Relaxed structures: MgHg2SeTe2

Shear strain was applied to MgHg2SeTe2 between [0001] and [11-20]. The strain is the decrease of the right angle between them, in hundredths of a radian. Indices refer to the conventional cell of the ordered crystal (P3m1). Only the atoms relaxed in the strained cells.

MgHg2SeTe2 (P3m1), relaxed in LDA (CP2K):
{"group": "P3m1", "cell": {"a": 4.483, "c": 10.849}, "sites": [["Hg", "1b", "1/3", "2/3", 0.0021], ["Hg", "1c", "2/3", "1/3", 0.6497], ["Mg", "1a", 0, 0, 0.3472], ["Se", "1a", 0, 0, 0.583], ["Te", "1b", "1/3", "2/3", 0.2595], ["Te", "1c", "2/3", "1/3", 0.9085]]}

MgHg2SeTe2 (P3m1), +0.75% shear strain between [0001] and [11-20], relaxed in r2SCAN (VASP):
6
Lattice="0.0085 2.2726 -3.9363 0.0085 2.2726 3.9363 10.9903 0.0412 0" pbc="T T T"
Mg 3.807 2.286 -1.312
Se 6.37 2.297 -1.312
Te 2.875 0.015 0
Hg 0.062 4.543 0
Hg 7.162 2.294 1.312
Te 9.999 2.314 1.312

MgHg2SeTe2 (P3m1), +0.75% shear strain between [0001] and [11-20], relaxed in PBE (VASP):
6
Lattice="0.0086 2.2973 -3.9791 0.0086 2.2973 3.9791 11.1086 0.0417 0" pbc="T T T"
Mg 3.845 2.309 -1.326
Se 6.434 2.323 -1.326
Te 2.908 0.013 0
Hg 0.064 4.593 0
Hg 7.239 2.321 1.326
Te 10.11 2.339 1.326

MgHg2SeTe2 (P3m1), +1.5% shear strain between [0001] and [11-20], relaxed in r2SCAN (VASP):
6
Lattice="0.017 2.2726 -3.9363 0.017 2.2726 3.9363 10.9903 0.0824 0" pbc="T T T"
Mg 3.815 2.3 -1.312
Se 6.379 2.321 -1.312
Te 2.875 0.031 0
Hg 0.079 4.54 -0.001
Hg 7.17 2.315 1.312
Te 10.008 2.355 1.312

MgHg2SeTe2 (P3m1), +1.5% shear strain between [0001] and [11-20], relaxed in PBE (VASP):
6
Lattice="0.0172 2.2973 -3.9791 0.0172 2.2973 3.9791 11.1086 0.0833 0" pbc="T T T"
Mg 3.853 2.321 -1.326
Se 6.442 2.349 -1.326
Te 2.908 0.027 0
Hg 0.082 4.59 0
Hg 7.248 2.346 1.326
Te 10.119 2.38 1.326

MgHg2SeTe2 (P3m1), +2.25% shear strain between [0001] and [11-20], relaxed in r2SCAN (VASP):
6
Lattice="0.0256 2.2726 -3.9363 0.0256 2.2726 3.9363 10.9903 0.1236 0" pbc="T T T"
Mg 3.824 2.313 -1.312
Se 6.387 2.346 -1.312
Te 2.875 0.046 0.001
Hg 0.096 4.537 -0.001
Hg 7.179 2.338 1.312
Te 10.016 2.396 1.312

MgHg2SeTe2 (P3m1), +2.25% shear strain between [0001] and [11-20], relaxed in PBE (VASP):
6
Lattice="0.0258 2.2973 -3.9791 0.0258 2.2973 3.9791 11.1086 0.125 0" pbc="T T T"
Mg 3.862 2.334 -1.326
Se 6.451 2.374 -1.326
Te 2.908 0.041 0.001
Hg 0.099 4.588 -0.001
Hg 7.256 2.369 1.326
Te 10.127 2.422 1.326
